Relaxed structures: Sr2ZnCd3Ge2Si2

In Sr2ZnCd3Ge2Si2, every Ge atom was replaced by Al, Ga, Sn or Pb. Each began in the structure of Sr2ZnCd3Ge2Si2, and the atoms and the lattice relaxed within its symmetry.

Sr2ZnCd3Ge2Si2 (C2), relaxed in SG4 (VASP):
{"group": "C2", "cell": {"a": 6.321, "b": 10.853, "c": 6.321, "beta": 90.15}, "sites": [["Cd", "2a", 0, 0.0019, 0], ["Cd", "2a", 0, 0.5014, 0], ["Cd", "2b", 0, 0.5022, 0.5], ["Ge", "4c", 0.2391, 0.8587, 0.2616], ["Si", "4c", 0.2387, 0.1349, 0.739], ["Sr", "4c", 0.2497, 0.2506, 0.2489], ["Zn", "2b", 0, 0.0034, 0.5]]}

Sr2ZnCd3Ge2Si2 (C2), relaxed in HSE06 (our DFT code):
{"group": "C2", "cell": {"a": 6.423, "b": 10.913, "c": 6.422, "beta": 90.14}, "sites": [["Cd", "2a", 0, 0.0016, 0], ["Cd", "2a", 0, 0.5011, 0], ["Cd", "2b", 0, 0.5018, 0.5], ["Ge", "4c", 0.2404, 0.8589, 0.2606], ["Si", "4c", 0.2401, 0.1351, 0.7398], ["Sr", "4c", 0.2497, 0.2509, 0.2501], ["Zn", "2b", 0, 0.0031, 0.5]]}

Sr2ZnCd3Ge2Si2 (C2), relaxed in HISS (our DFT code):
{"group": "C2", "cell": {"a": 6.399, "b": 10.844, "c": 6.403, "beta": 90.16}, "sites": [["Cd", "2a", 0, 0.0016, 0], ["Cd", "2a", 0, 0.501, 0], ["Cd", "2b", 0, 0.5017, 0.5], ["Ge", "4c", 0.2407, 0.859, 0.2603], ["Si", "4c", 0.2405, 0.1353, 0.74], ["Sr", "4c", 0.2498, 0.2508, 0.2504], ["Zn", "2b", 0, 0.003, 0.5]]}

Sr2ZnCd3Al2Si2 (C2), relaxed in PBEsol (our DFT code):
{"group": "C2", "cell": {"a": 6.225, "b": 11.16, "c": 6.222, "beta": 90.03}, "sites": [["Al", "4c", 0.2411, 0.1389, 0.7391], ["Cd", "2a", 0, 0.5009, 0], ["Cd", "2a", 0, 0.9999, 0], ["Cd", "2b", 0, 0.4987, 0.5], ["Si", "4c", 0.2425, 0.8597, 0.2591], ["Sr", "4c", 0.2477, 0.755, 0.7526], ["Zn", "2b", 0, 0.9956, 0.5]]}

Sr2ZnCd3Al2Si2 (C2), relaxed in SG4 (VASP):
{"group": "C2", "cell": {"a": 6.224, "b": 11.184, "c": 6.222, "beta": 90.01}, "sites": [["Al", "4c", 0.241, 0.1395, 0.739], ["Cd", "2a", 0, 0.5007, 0], ["Cd", "2a", 0, 0.9997, 0], ["Cd", "2b", 0, 0.4986, 0.5], ["Si", "4c", 0.2425, 0.8596, 0.2591], ["Sr", "4c", 0.2478, 0.7551, 0.7527], ["Zn", "2b", 0, 0.9953, 0.5]]}

Sr2ZnCd3Al2Si2 (C2), relaxed in HSE06 (our DFT code):
{"group": "C2", "cell": {"a": 6.317, "b": 11.299, "c": 6.312, "beta": 90.01}, "sites": [["Al", "4c", 0.2423, 0.1402, 0.7404], ["Cd", "2a", 0, 0.5005, 0], ["Cd", "2a", 0, 0.9998, 0], ["Cd", "2b", 0, 0.4986, 0.5], ["Si", "4c", 0.2432, 0.8588, 0.2585], ["Sr", "4c", 0.2479, 0.7549, 0.7521], ["Zn", "2b", 0, 0.9961, 0.5]]}

Sr2ZnCd3Al2Si2 (C2), relaxed in HISS (our DFT code):
{"group": "C2", "cell": {"a": 6.298, "b": 11.269, "c": 6.294, "beta": 90.02}, "sites": [["Al", "4c", 0.2424, 0.3594, 0.7596], ["Cd", "2a", 0, 0.0017, 0], ["Cd", "2b", 0, 0.5006, 0.5], ["Cd", "2b", 0, 0.9999, 0.5], ["Si", "4c", 0.2431, 0.6408, 0.2414], ["Sr", "4c", 0.2479, 0.7453, 0.748], ["Zn", "2a", 0, 0.5044, 0]]}

Sr2ZnCd3Ga2Si2 (C2), relaxed in PBEsol (our DFT code):
{"group": "C2", "cell": {"a": 6.205, "b": 11.071, "c": 6.203, "beta": 90.07}, "sites": [["Cd", "2a", 0, 0.0007, 0], ["Cd", "2b", 0, 0.4998, 0.5], ["Cd", "2b", 0, 0.9987, 0.5], ["Ga", "4c", 0.2406, 0.3599, 0.7612], ["Si", "4c", 0.2422, 0.6404, 0.241], ["Sr", "4c", 0.249, 0.7476, 0.7481], ["Zn", "2a", 0, 0.5025, 0]]}

Sr2ZnCd3Ga2Si2 (C2), relaxed in SG4 (VASP):
{"group": "C2", "cell": {"a": 6.207, "b": 11.096, "c": 6.205, "beta": 90.07}, "sites": [["Cd", "2a", 0, 0.0008, 0], ["Cd", "2b", 0, 0.5, 0.5], ["Cd", "2b", 0, 0.999, 0.5], ["Ga", "4c", 0.2407, 0.3595, 0.7611], ["Si", "4c", 0.2422, 0.6405, 0.2409], ["Sr", "4c", 0.249, 0.7474, 0.7481], ["Zn", "2a", 0, 0.5028, 0]]}

Sr2ZnCd3Ga2Si2 (C2), relaxed in HSE06 (our DFT code):
{"group": "C2", "cell": {"a": 6.301, "b": 11.236, "c": 6.296, "beta": 90.06}, "sites": [["Cd", "2a", 0, 0.0008, 0], ["Cd", "2b", 0, 0.4999, 0.5], ["Cd", "2b", 0, 0.9991, 0.5], ["Ga", "4c", 0.2417, 0.359, 0.7601], ["Si", "4c", 0.243, 0.6412, 0.2417], ["Sr", "4c", 0.2489, 0.7472, 0.7486], ["Zn", "2a", 0, 0.5026, 0]]}

Sr2ZnCd3Ga2Si2 (C2), relaxed in HISS (our DFT code):
{"group": "C2", "cell": {"a": 6.279, "b": 11.181, "c": 6.274, "beta": 90.09}, "sites": [["Cd", "2a", 0, 0.0009, 0], ["Cd", "2b", 0, 0.5, 0.5], ["Cd", "2b", 0, 0.9993, 0.5], ["Ga", "4c", 0.2419, 0.3588, 0.7599], ["Si", "4c", 0.2431, 0.6411, 0.2417], ["Sr", "4c", 0.2489, 0.7474, 0.7487], ["Zn", "2a", 0, 0.5026, 0]]}

Sr2ZnCd3Sn2Si2 (C2), unstable to distortion according to a learned potential, relaxed in PBEsol (our DFT code):
{"group": "C2", "cell": {"a": 6.506, "b": 11.237, "c": 6.505, "beta": 90.28}, "sites": [["Cd", "2a", 0, 0.9923, 0], ["Cd", "2b", 0, 0.4938, 0.5], ["Cd", "2b", 0, 0.9945, 0.5], ["Si", "4c", 0.2386, 0.3725, 0.7607], ["Sn", "4c", 0.2378, 0.6407, 0.2378], ["Sr", "4c", 0.245, 0.2541, 0.2535], ["Zn", "2a", 0, 0.4875, 0]]}

Sr2ZnCd3Sn2Si2 (C2), unstable to distortion according to a learned potential, relaxed in SG4 (VASP):
{"group": "C2", "cell": {"a": 6.495, "b": 11.28, "c": 6.493, "beta": 90.21}, "sites": [["Cd", "2a", 0, 0.4946, 0], ["Cd", "2a", 0, 0.9937, 0], ["Cd", "2b", 0, 0.4922, 0.5], ["Si", "4c", 0.2388, 0.8719, 0.2606], ["Sn", "4c", 0.2377, 0.1411, 0.7376], ["Sr", "4c", 0.2449, 0.7542, 0.7536], ["Zn", "2b", 0, 0.9878, 0.5]]}

Sr2ZnCd3Sn2Si2 (C2), unstable to distortion according to a learned potential, relaxed in HSE06 (our DFT code):
{"group": "C2", "cell": {"a": 6.599, "b": 11.336, "c": 6.605, "beta": 90.05}, "sites": [["Cd", "2a", 0, 0.9926, 0], ["Cd", "2b", 0, 0.4939, 0.5], ["Cd", "2b", 0, 0.9949, 0.5], ["Si", "4c", 0.2393, 0.3715, 0.7603], ["Sn", "4c", 0.2401, 0.641, 0.2396], ["Sr", "4c", 0.2458, 0.2529, 0.2519], ["Zn", "2a", 0, 0.4904, 0]]}

Sr2ZnCd3Sn2Si2 (C2), unstable to distortion according to a learned potential, relaxed in HISS (our DFT code):
{"group": "C2", "cell": {"a": 6.577, "b": 11.28, "c": 6.584, "beta": 90.04}, "sites": [["Cd", "2a", 0, 0.9928, 0], ["Cd", "2b", 0, 0.494, 0.5], ["Cd", "2b", 0, 0.9949, 0.5], ["Si", "4c", 0.2395, 0.3713, 0.7603], ["Sn", "4c", 0.2406, 0.6408, 0.24], ["Sr", "4c", 0.246, 0.2529, 0.2515], ["Zn", "2a", 0, 0.4909, 0]]}

Sr2ZnCd3Pb2Si2 (C2), unstable to distortion according to a learned potential, relaxed in PBEsol (our DFT code):
{"group": "C2", "cell": {"a": 6.218, "b": 12.77, "c": 6.232, "beta": 90.02}, "sites": [["Cd", "2a", 0, 0.0023, 0], ["Cd", "2a", 0, 0.4979, 0], ["Cd", "2b", 0, 0.521, 0.5], ["Pb", "4c", 0.2298, 0.8568, 0.2898], ["Si", "4c", 0.2412, 0.132, 0.7513], ["Sr", "4c", 0.2447, 0.2311, 0.2313], ["Zn", "2b", 0, 0.0365, 0.5]]}

Sr2ZnCd3Pb2Si2 (C2), unstable to distortion according to a learned potential, relaxed in SG4 (VASP):
{"group": "C2", "cell": {"a": 6.226, "b": 12.756, "c": 6.236, "beta": 90.02}, "sites": [["Cd", "2a", 0, 0.9796, 0], ["Cd", "2b", 0, 0.0013, 0.5], ["Cd", "2b", 0, 0.4973, 0.5], ["Pb", "4c", 0.2297, 0.6436, 0.2107], ["Si", "4c", 0.2413, 0.3676, 0.7496], ["Sr", "4c", 0.2444, 0.2687, 0.2688], ["Zn", "2a", 0, 0.4647, 0]]}

Sr2ZnCd3Pb2Si2 (C2), unstable to distortion according to a learned potential, relaxed in HSE06 (our DFT code):
{"group": "C2", "cell": {"a": 6.456, "b": 12.38, "c": 6.438, "beta": 90.39}, "sites": [["Cd", "2a", 0, 0, 0], ["Cd", "2a", 0, 0.5049, 0], ["Cd", "2b", 0, 0.4834, 0.5], ["Pb", "4c", 0.2281, 0.1441, 0.7144], ["Si", "4c", 0.2395, 0.87, 0.2513], ["Sr", "4c", 0.2426, 0.7604, 0.7694], ["Zn", "2b", 0, 0.9651, 0.5]]}

Sr2ZnCd3Pb2Si2 (C2), unstable to distortion according to a learned potential, relaxed in HISS (our DFT code):
{"group": "C2", "cell": {"a": 6.514, "b": 12.03, "c": 6.485, "beta": 90.24}, "sites": [["Cd", "2a", 0, 0.5007, 0], ["Cd", "2a", 0, 0.9961, 0], ["Cd", "2b", 0, 0.4882, 0.5], ["Pb", "4c", 0.232, 0.1439, 0.7265], ["Si", "4c", 0.2388, 0.872, 0.2564], ["Sr", "4c", 0.243, 0.756, 0.7618], ["Zn", "2b", 0, 0.9736, 0.5]]}

Sr2ZnCd3Sn2Si2 (C2), held on the lattice of Sr2ZnCd3Ge2Si2, relaxed in r2SCAN (our DFT code):
{"group": "C2", "cell": {"a": 6.414, "b": 10.837, "c": 6.416, "beta": 90.21}, "sites": [["Cd", "2a", 0, 0.0075, 0], ["Cd", "2a", 0, 0.5061, 0], ["Cd", "2b", 0, 0.5084, 0.5], ["Si", "4c", 0.2385, 0.1268, 0.739], ["Sn", "4c", 0.2397, 0.8592, 0.2602], ["Sr", "4c", 0.2463, 0.2472, 0.2478], ["Zn", "2b", 0, 0.0092, 0.5]]}

Sr2ZnCd3Sn2Si2 (C2), held on the lattice of Sr2ZnCd3Ge2Si2, relaxed in PBEsol (our DFT code):
{"group": "C2", "cell": {"a": 6.331, "b": 10.813, "c": 6.332, "beta": 90.16}, "sites": [["Cd", "2a", 0, 0.0074, 0], ["Cd", "2a", 0, 0.5061, 0], ["Cd", "2b", 0, 0.5087, 0.5], ["Si", "4c", 0.2385, 0.1268, 0.7394], ["Sn", "4c", 0.2384, 0.8589, 0.2614], ["Sr", "4c", 0.2456, 0.2467, 0.2469], ["Zn", "2b", 0, 0.0105, 0.5]]}

Sr2ZnCd3Sn2Si2 (C2), held on the lattice of Sr2ZnCd3Ge2Si2, relaxed in SG4 (VASP):
{"group": "C2", "cell": {"a": 6.32, "b": 10.857, "c": 6.32, "beta": 90.15}, "sites": [["Cd", "2a", 0, 0.0073, 0], ["Cd", "2a", 0, 0.506, 0], ["Cd", "2b", 0, 0.5086, 0.5], ["Si", "4c", 0.2386, 0.1275, 0.7394], ["Sn", "4c", 0.2381, 0.8585, 0.2617], ["Sr", "4c", 0.2455, 0.2465, 0.2467], ["Zn", "2b", 0, 0.0105, 0.5]]}

Sr2ZnCd3Sn2Si2 (C2), held on the lattice of Sr2ZnCd3Ge2Si2, relaxed in HSE06 (our DFT code):
{"group": "C2", "cell": {"a": 6.424, "b": 10.91, "c": 6.425, "beta": 90.13}, "sites": [["Cd", "2a", 0, 0.0069, 0], ["Cd", "2a", 0, 0.5058, 0], ["Cd", "2b", 0, 0.508, 0.5], ["Si", "4c", 0.2393, 0.1278, 0.7399], ["Sn", "4c", 0.24, 0.8589, 0.26], ["Sr", "4c", 0.2461, 0.2473, 0.248], ["Zn", "2b", 0, 0.0087, 0.5]]}

Sr2ZnCd3Sn2Si2 (C2), held on the lattice of Sr2ZnCd3Ge2Si2, relaxed in HISS (our DFT code):
{"group": "C2", "cell": {"a": 6.399, "b": 10.845, "c": 6.403, "beta": 90.16}, "sites": [["Cd", "2a", 0, 0.0069, 0], ["Cd", "2a", 0, 0.5058, 0], ["Cd", "2b", 0, 0.5079, 0.5], ["Si", "4c", 0.2396, 0.128, 0.74], ["Sn", "4c", 0.2405, 0.859, 0.2596], ["Sr", "4c", 0.2463, 0.2472, 0.2483], ["Zn", "2b", 0, 0.0084, 0.5]]}
